Relaxed structures: HMnCl3

In a sheet of HMnCl3, one Mn atom in 6 was replaced by Cu or In. All runs used one cell of 30 atoms, in which the atoms and the in-plane lattice relaxed.

A sheet of HMnCl3, spin-polarized, relaxed in r2SCAN:
30
Lattice="4.8928 -9.0211 0 6.1295 9.0748 0 0 0 16.2426" pbc="T T F"
Cl 1.078 -0.303 5.867
Cl 4.752 -0.286 5.867
Cl 8.426 -0.268 5.867
H 1.65 -1.348 6.427
H 5.324 -1.33 6.427
H 8.998 -1.312 6.427
Cl 4.18 -6.367 6.68
Cl 2.961 2.672 6.68
Cl 6.635 2.69 6.68
Cl 2.342 -3.193 7.195
Cl 6.016 -3.175 7.195
Cl 4.797 5.864 7.195
Mn 1.12 1.403 7.935
Mn 4.794 1.421 7.935
Mn 8.468 1.439 7.935
Mn 4.185 -4.413 8.308
Mn 7.859 -4.395 8.308
Mn 6.64 4.644 8.308
Cl 2.962 0.183 9.048
Cl 6.637 0.201 9.048
Cl 10.311 0.219 9.048
Cl 6.017 -5.663 9.563
Cl 4.799 3.376 9.563
Cl 8.473 3.393 9.563
H 3.655 -1.661 9.815
H 7.329 -1.644 9.815
H 6.11 7.395 9.815
Cl 4.227 -2.706 10.375
Cl 7.901 -2.688 10.375
Cl 6.682 6.351 10.375

A sheet of HMnCl3, spin-polarized, relaxed in PBEsol:
30
Lattice="4.7045 -8.7611 0 6.2326 8.9971 0 0 0 16.2426" pbc="T T F"
Cl 1.179 -0.244 5.898
Cl 4.825 -0.165 5.898
Cl 8.471 -0.086 5.898
H 1.649 -1.368 6.491
H 5.295 -1.289 6.491
H 8.941 -1.211 6.491
Cl 4.05 -6.146 6.697
Cl 2.991 2.694 6.697
Cl 6.637 2.772 6.697
Cl 2.172 -3.096 7.202
Cl 5.818 -3.018 7.202
Cl 4.759 5.822 7.202
Mn 1.189 1.387 7.893
Mn 4.835 1.466 7.893
Mn 8.481 1.545 7.893
Mn 4.023 -4.249 8.349
Mn 7.669 -4.171 8.349
Mn 6.61 4.669 8.349
Cl 3.041 0.234 9.041
Cl 6.687 0.313 9.041
Cl 10.332 0.392 9.041
Cl 5.867 -5.477 9.545
Cl 4.808 3.363 9.545
Cl 8.454 3.441 9.545
H 3.563 -1.494 9.751
H 7.209 -1.415 9.751
H 6.15 7.425 9.751
Cl 4.034 -2.618 10.344
Cl 7.679 -2.54 10.344
Cl 6.62 6.3 10.344

A sheet of HMnCl3, spin-polarized, relaxed in r2SCAN+rVV10:
30
Lattice="4.8975 -8.9231 0 6.0446 8.9269 0 0 0 16.2426" pbc="T T F"
Cl 1.042 -0.316 5.873
Cl 4.689 -0.314 5.873
Cl 8.336 -0.313 5.873
H 1.628 -1.357 6.436
H 5.275 -1.355 6.436
H 8.923 -1.354 6.436
Cl 4.174 -6.29 6.672
Cl 2.924 2.634 6.672
Cl 6.571 2.635 6.672
Cl 2.364 -3.138 7.194
Cl 6.011 -3.137 7.194
Cl 4.761 5.787 7.194
Mn 1.09 1.369 7.92
Mn 4.738 1.37 7.92
Mn 8.385 1.372 7.92
Mn 4.189 -4.362 8.323
Mn 7.836 -4.361 8.323
Mn 6.586 4.563 8.323
Cl 2.915 0.145 9.049
Cl 6.563 0.146 9.049
Cl 10.21 0.148 9.049
Cl 6.003 -5.626 9.571
Cl 4.753 3.298 9.571
Cl 8.4 3.3 9.571
H 3.651 -1.637 9.807
H 7.299 -1.635 9.807
H 6.049 7.289 9.807
Cl 4.238 -2.678 10.369
Cl 7.885 -2.677 10.369
Cl 6.635 6.248 10.369

A sheet of HMnCl3, spin-polarized, relaxed in HSE12:
30
Lattice="4.7404 -9.1018 0 6.384 9.3976 0 0 0 16.2426" pbc="T T F"
Cl 1.238 -0.226 5.81
Cl 4.946 -0.127 5.81
Cl 8.654 -0.029 5.81
H 1.665 -1.314 6.391
H 5.373 -1.216 6.391
H 9.081 -1.117 6.391
Cl 4.095 -6.404 6.685
Cl 3.062 2.797 6.685
Cl 6.771 2.895 6.685
Cl 2.166 -3.24 7.23
Cl 5.874 -3.142 7.23
Cl 4.842 6.059 7.23
Mn 1.234 1.48 7.934
Mn 4.942 1.578 7.934
Mn 8.65 1.677 7.934
Mn 4.053 -4.436 8.308
Mn 7.761 -4.337 8.308
Mn 6.729 4.863 8.308
Cl 3.121 0.284 9.013
Cl 6.829 0.383 9.013
Cl 10.537 0.481 9.013
Cl 5.933 -5.654 9.557
Cl 4.901 3.546 9.557
Cl 8.609 3.645 9.557
H 3.623 -1.642 9.851
H 7.331 -1.543 9.851
H 6.298 7.657 9.851
Cl 4.05 -2.731 10.432
Cl 7.758 -2.632 10.432
Cl 6.725 6.568 10.432

Cu substituting for Mn in a sheet of HMnCl3, 1 in 6, spin-polarized, not the ground state, relaxed in r2SCAN:
30
Lattice="4.8639 -9.073 0 5.9961 9.0765 0 0 0 16.2426" pbc="T T F"
Cl 0.994 -0.411 5.821
Cl 4.682 -0.416 5.843
Cl 8.273 -0.313 5.883
H 1.618 -1.415 6.396
H 5.395 -1.348 6.408
H 8.762 -1.368 6.485
Cl 2.905 2.529 6.536
Cl 4.141 -6.385 6.666
Cl 6.52 2.704 6.663
Cl 2.347 -3.228 7.17
Cl 6.121 -3.299 7.253
Cl 4.563 5.808 7.295
Mn 1.124 1.388 7.828
Mn 4.663 1.408 7.854
Mn 8.318 1.432 7.952
Mn 4.188 -4.44 8.302
Mn 6.508 4.636 8.306
Cu 7.772 -4.46 8.363
Cl 2.889 0.147 9.031
Cl 6.476 0.237 9.04
Cl 10.166 0.222 9.042
Cl 6.1 -5.651 9.491
Cl 4.575 3.43 9.497
Cl 8.335 3.398 9.578
H 3.622 -1.682 9.767
H 5.962 7.392 9.815
H 7.235 -1.614 10.048
Cl 4.223 -2.71 10.329
Cl 6.576 6.362 10.349
Cl 7.838 -2.609 10.627

Cu substituting for Mn in a sheet of HMnCl3, 1 in 6, spin-polarized, not the ground state, relaxed in PBEsol:
30
Lattice="4.6501 -8.7882 0 6.0839 8.9801 0 0 0 16.2426" pbc="T T F"
Cl 1.096 -0.308 5.838
Cl 4.734 -0.291 5.91
Cl 8.294 -0.17 5.903
H 1.608 -1.396 6.442
H 5.275 -1.371 6.523
H 8.749 -1.287 6.531
Cl 2.945 2.534 6.573
Cl 3.993 -6.169 6.656
Cl 6.504 2.749 6.652
Cl 2.162 -3.132 7.205
Cl 5.821 -3.086 7.274
Cl 4.58 5.795 7.309
Mn 1.194 1.423 7.809
Mn 4.701 1.472 7.823
Mn 8.308 1.509 7.852
Mn 4.011 -4.259 8.345
Mn 6.448 4.651 8.342
Cu 7.55 -4.092 8.514
Cl 2.963 0.224 9.012
Cl 6.514 0.358 9.005
Cl 10.156 0.404 8.995
Cl 5.859 -5.47 9.476
Cl 4.639 3.38 9.475
Cl 8.289 3.433 9.518
H 6.003 7.41 9.749
H 3.499 -1.517 9.753
H 7.064 -1.419 9.918
Cl 6.495 6.309 10.346
Cl 3.985 -2.624 10.354
Cl 7.559 -2.485 10.538

In substituting for Mn in a sheet of HMnCl3, 1 in 6, spin-polarized, not the ground state, relaxed in r2SCAN:
30
Lattice="4.9239 -9.0063 0 6.2441 9.0906 0 0 0 16.2426" pbc="T T F"
Cl 1.124 -0.284 5.842
Cl 8.547 -0.258 5.781
Cl 4.798 -0.228 5.822
H 9.173 -1.281 6.32
H 1.675 -1.348 6.394
H 5.28 -1.333 6.358
Cl 4.201 -6.42 6.639
Cl 6.732 2.669 6.641
Cl 3.004 2.72 6.747
Cl 5.904 -3.215 6.961
Cl 2.333 -3.218 7.136
Cl 5.005 5.882 7.063
Mn 1.128 1.378 7.932
Mn 4.887 1.407 7.927
Mn 8.578 1.406 7.884
Mn 4.169 -4.45 8.231
Mn 6.773 4.615 8.265
In 7.92 -4.19 8.444
Cl 6.744 0.135 8.945
Cl 3.014 0.188 9.019
Cl 10.444 0.192 8.988
Cl 8.593 3.367 9.508
Cl 5.918 -5.721 9.598
Cl 4.999 3.317 9.591
H 3.725 -1.668 9.72
H 6.221 7.38 9.762
Cl 4.3 -2.72 10.261
Cl 6.789 6.328 10.317
H 7.484 -1.369 10.428
Cl 8.045 -2.323 11.114

In substituting for Mn in a sheet of HMnCl3, 1 in 6, spin-polarized, not the ground state, relaxed in PBEsol:
30
Lattice="4.5511 -8.6928 0 6.6159 9.2359 0 0 0 16.2426" pbc="T T F"
Cl 1.406 -0.169 5.846
Cl 5.097 0.075 5.79
Cl 8.856 0.214 5.754
H 5.27 -1.11 6.421
H 9.209 -0.923 6.39
H 1.666 -1.343 6.473
Cl 3.98 -6.098 6.666
Cl 6.877 2.967 6.656
Cl 3.136 2.807 6.757
Cl 1.972 -3.104 7.221
Cl 5.495 -2.873 7.197
Cl 5.055 6.041 7.223
Mn 8.795 1.769 7.809
Mn 1.34 1.427 7.874
Mn 5.068 1.623 7.85
Mn 3.841 -4.236 8.334
Mn 6.84 4.825 8.333
In 7.604 -3.836 8.543
Cl 7.001 0.426 8.846
Cl 10.7 0.631 8.91
Cl 3.275 0.32 8.964
Cl 8.707 3.612 9.504
Cl 5.669 -5.448 9.567
Cl 5.13 3.435 9.554
H 3.569 -1.446 9.73
H 6.477 7.59 9.72
H 7.305 -1.038 10.098
Cl 3.823 -2.62 10.36
Cl 6.755 6.43 10.366
Cl 7.563 -2.107 10.882

In substituting for Mn in a sheet of HMnCl3, 1 in 6, spin-polarized, not the ground state, relaxed in r2SCAN+rVV10:
30
Lattice="4.9506 -8.9047 0 6.1269 8.9055 0 0 0 16.2426" pbc="T T F"
Cl 1.074 -0.299 5.845
Cl 4.701 -0.275 5.833
Cl 8.426 -0.342 5.789
H 9.092 -1.348 6.319
H 1.651 -1.352 6.394
H 5.236 -1.371 6.358
Cl 4.206 -6.346 6.635
Cl 6.651 2.586 6.639
Cl 2.954 2.669 6.747
Cl 5.923 -3.194 6.939
Cl 2.378 -3.156 7.139
Cl 4.965 5.776 7.05
Mn 1.088 1.342 7.922
Mn 4.809 1.338 7.92
Mn 8.473 1.306 7.875
Mn 4.197 -4.398 8.242
Mn 6.706 4.508 8.281
In 7.915 -4.15 8.465
Cl 6.648 0.046 8.946
Cl 2.946 0.139 9.032
Cl 10.321 0.086 8.993
Cl 8.506 3.243 9.518
Cl 5.925 -5.679 9.61
Cl 4.931 3.226 9.603
H 3.719 -1.652 9.721
H 6.133 7.241 9.764
Cl 4.34 -2.692 10.254
Cl 6.738 6.203 10.315
H 7.454 -1.402 10.404
Cl 8.044 -2.343 11.085
